Relaxed structures: Cd2Zn2S3Se

Biaxial strain was applied to Cd2Zn2S3Se in the (0001) plane. Positive strain is tensile. Indices refer to the conventional cell of the ordered crystal (P3m1). The atoms and the rest of the lattice relaxed, so that the only stress is the imposed one.

Cd2Zn2S3Se (P3m1), -3% biaxial strain in the (0001) plane, relaxed in PBEsol (VASP):
{"group": "P3m1", "cell": {"a": 3.856, "c": 13.557}, "sites": [["Cd", "1a", 0, 0, 0.7398], ["Cd", "1c", "2/3", "1/3", 0.0248], ["S", "1a", 0, 0, 0.4351], ["S", "1c", "2/3", "1/3", 0.2084], ["S", "1c", "2/3", "1/3", 0.6603], ["Se", "1a", 0, 0, 0.9309], ["Zn", "1a", 0, 0, 0.2643], ["Zn", "1c", "2/3", "1/3", 0.4904]]}

Cd2Zn2S3Se (P3m1), -1.5% biaxial strain in the (0001) plane, relaxed in PBEsol (VASP):
{"group": "P3m1", "cell": {"a": 3.915, "c": 13.412}, "sites": [["Cd", "1a", 0, 0, 0.7382], ["Cd", "1c", "2/3", "1/3", 0.0231], ["S", "1a", 0, 0, 0.4363], ["S", "1c", "2/3", "1/3", 0.2093], ["S", "1c", "2/3", "1/3", 0.6619], ["Se", "1a", 0, 0, 0.9321], ["Zn", "1a", 0, 0, 0.2632], ["Zn", "1c", "2/3", "1/3", 0.4897]]}

Cd2Zn2S3Se (P3m1), +1.5% biaxial strain in the (0001) plane, relaxed in PBEsol (VASP):
{"group": "P3m1", "cell": {"a": 4.035, "c": 13.122}, "sites": [["Cd", "1a", 0, 0, 0.735], ["Cd", "1c", "2/3", "1/3", 0.0195], ["S", "1a", 0, 0, 0.4388], ["S", "1c", "2/3", "1/3", 0.2111], ["S", "1c", "2/3", "1/3", 0.6653], ["Se", "1a", 0, 0, 0.9345], ["Zn", "1a", 0, 0, 0.2614], ["Zn", "1c", "2/3", "1/3", 0.4884]]}

Cd2Zn2S3Se (P3m1), +3% biaxial strain in the (0001) plane, relaxed in PBEsol (VASP):
{"group": "P3m1", "cell": {"a": 4.094, "c": 12.976}, "sites": [["Cd", "1a", 0, 0, 0.7333], ["Cd", "1c", "2/3", "1/3", 0.0177], ["S", "1a", 0, 0, 0.44], ["S", "1c", "2/3", "1/3", 0.212], ["S", "1c", "2/3", "1/3", 0.667], ["Se", "1a", 0, 0, 0.9358], ["Zn", "1a", 0, 0, 0.2606], ["Zn", "1c", "2/3", "1/3", 0.4878]]}

Cd2Zn2S3Se (P3m1), +3% biaxial strain in the (0001) plane, other dimensions held, relaxed in PBEsol (VASP):
{"group": "P3m1", "cell": {"a": 4.094, "c": 13.267}, "sites": [["Cd", "1a", 0, 0, 0.7347], ["Cd", "1c", "2/3", "1/3", 0.0184], ["S", "1a", 0, 0, 0.4388], ["S", "1c", "2/3", "1/3", 0.2104], ["S", "1c", "2/3", "1/3", 0.6659], ["Se", "1a", 0, 0, 0.9349], ["Zn", "1a", 0, 0, 0.2617], ["Zn", "1c", "2/3", "1/3", 0.4892]]}
